Relaxed structures: HfTiN2

One point defect at a time was put into HfTiN2: Ti vacancy (site 1 of 3); Hf vacancy (site 3 of 3). The perfect cell has 24 atoms. Its lattice was held, and the atoms relaxed.

HfTiN2 (P1), relaxed in PBE (VASP):
24
Lattice="0 6.254 0 1.8105 3.127 -5.1037 -6.2527 -1.5635 -5.074" pbc="T T T"
N -3.573 3.127 -8.9
N -3.573 6.254 -8.9
Hf -2.632 4.69 -7.614
Hf -2.632 7.817 -7.614
N -4.482 1.564 -6.38
N -4.482 4.691 -6.38
N -1.704 3.127 -6.338
N -1.704 6.254 -6.338
Hf -3.524 3.127 -5.077
Hf 1.744 3.128 -5.128
Hf -3.524 6.254 -5.077
Hf 1.744 6.255 -5.128
Ti -0.877 1.563 -5.049
Ti -0.877 4.69 -5.049
N -2.622 1.564 -3.791
N -0.014 3.127 -3.81
N -2.622 4.691 -3.791
N -0.014 6.254 -3.81
Ti 0.838 1.564 -2.584
Ti -1.722 3.126 -2.563
Ti 0.838 4.691 -2.584
Ti -1.722 6.253 -2.563
N -0.928 1.563 -1.31
N -0.928 4.69 -1.31

A neutral Ti vacancy (site 1 of 3) in HfTiN2 (P1), 24-atom cell, relaxed in PBE (VASP):
23
Lattice="0 6.254 0 1.8105 3.127 -5.1037 -6.2527 -1.5635 -5.074" pbc="T T T"
N -3.486 3.13 -8.952
N -3.585 6.251 -8.901
Hf -2.689 1.579 -7.619
Hf -2.668 4.675 -7.608
N -1.708 6.25 -6.359
N -4.428 1.498 -6.312
N -1.725 3.134 -6.341
N -4.427 4.756 -6.315
Ti -0.937 1.578 -5.109
Hf -3.567 3.125 -5.107
Hf 1.745 3.125 -5.136
Hf -3.475 6.251 -5.051
Hf 1.74 6.256 -5.131
Ti -0.835 4.683 -4.975
N -0.039 3.066 -3.852
N -0.039 6.314 -3.853
N -2.622 1.583 -3.777
N -2.622 4.67 -3.777
Ti 0.807 1.563 -2.627
Ti -1.68 3.161 -2.567
Ti -1.669 6.219 -2.562
N -0.922 1.563 -1.314
N -0.992 4.69 -1.256

A neutral Hf vacancy (site 3 of 3) in HfTiN2 (P1), 24-atom cell, relaxed in PBE (VASP):
23
Lattice="0 6.254 0 1.8105 3.127 -5.1037 -6.2527 -1.5635 -5.074" pbc="T T T"
Hf -4.447 1.565 -10.124
N -3.603 3.187 -8.942
N -3.605 6.196 -8.939
Hf -2.629 4.693 -7.619
N -4.468 4.695 -6.375
N -4.549 1.561 -6.345
N -1.685 3.183 -6.301
N -1.682 6.199 -6.294
Ti -0.912 1.575 -5.154
Hf -3.52 3.119 -5.094
Hf -3.513 6.261 -5.091
Hf 1.696 6.26 -5.139
Ti -0.803 4.667 -5.023
N -2.56 4.692 -3.85
N -2.627 1.562 -3.805
N -0.019 3.113 -3.804
N -0.03 6.259 -3.782
Ti 0.88 1.617 -2.571
Ti -1.799 3.173 -2.561
Ti 0.895 4.643 -2.567
Ti -1.79 6.208 -2.54
N -0.917 1.542 -1.314
N -0.924 4.713 -1.315
